Hexagonal ErFeCo3B from first principles

The starting structure is that of NdFeCo3B (P6/mmm), with Nd replaced by Er.

VASP relaxed the atoms and the lattice in PBE, with PBE PAW potentials (B, Fe_pv, Co, Er_3), a 520 eV cutoff, Gaussian smearing of 0.1 eV and 6×6×4 k-points along the computed cell's own vectors. The spins are collinear and spin–orbit coupling is left out, so no moment has an orbital part. An atom's moment is the part within a sphere round it, so the atoms' moments needn't add up to the cell's. In a test, such moments on V to Ni lay typically 0.2 to 0.4 μB from measured ordered moments. In a test, a search of spin orders like the one below ended with antiparallel spins for three in four known antiferromagnets, and with parallel ones for seven in eight ferromagnets.

Computing times, on virtual CPUs of a shared server
Method | k-points | Work | Runs | Total CPU time
PBE (VASP) | 6×6×4 | 1 cell of 12 atoms, relaxed | 6 | 9 h
A total includes any relaxation, mostly from another method's geometry, and further runs for band edges, spin states, other properties or references, whose cells and meshes can differ.

The 4f electrons of Er are frozen in the core, as in Er³⁺, so no computed moment includes theirs. By Hund's rules the free ion has 9 μB, from spin and orbit together, and a crystal's field can lower that. The PBE formation energy is against the pure elements, each relaxed by the same method, and has no fitted corrections. In a test on known compounds, such values lay typically 0.05 eV per atom from measured enthalpies, and over 0.18 in one case of ten. It doesn't show whether the crystal is stable against other compounds.

The crystal is hexagonal (P6/mmm). Its 12-atom cell in fractional coordinates:
a, b, c = 5.02, 5.02, 6.781 Å; α, β, γ = 90°, 90°, 120°
B 0.3333 0.6667 0.5
B 0.6667 0.3333 0.5
Fe 0.3333 0.6667 0
Fe 0.6667 0.3333 0
Co 0.5 0 0.7121
Co 0 0.5 0.7121
Co 0.5 0.5 0.7121
Co 0.5 0 0.2879
Co 0 0.5 0.2879
Co 0.5 0.5 0.2879
Er 0 0 0
Er 0 0 0.5

Spin moments in μB, without the 4f electrons of Er, in the same order of atoms:
PBE: −0.04 −0.04 2.61 2.61 0.77 0.77 0.77 0.77 0.77 0.77 −0.23 −0.26

Net spin moment of the 12-atom cell, without the 4f electrons of Er: PBE gives 9.14 μB
Formation energy: PBE gives −0.344 eV/atom
Volume: PBE gives 12.33 Å³ per atom

In PBE the state given has parallel spins, and no gap or one of under 0.1 eV. Its spins started with sizes of 3 μB on Fe and 2.5 μB on Co. The crystal was first relaxed from a start with parallel spins, and two other patterns of signs were then tried at that geometry. The first state is the one given. The nearest other had antiparallel spins that cancel, and lay 18 meV per atom of Co or Fe above it. An order that wasn't tried may lie lower. The relaxation kept the symmetry of the atoms and their starting spins. Any distortions of under 0.02 Å were then averaged out.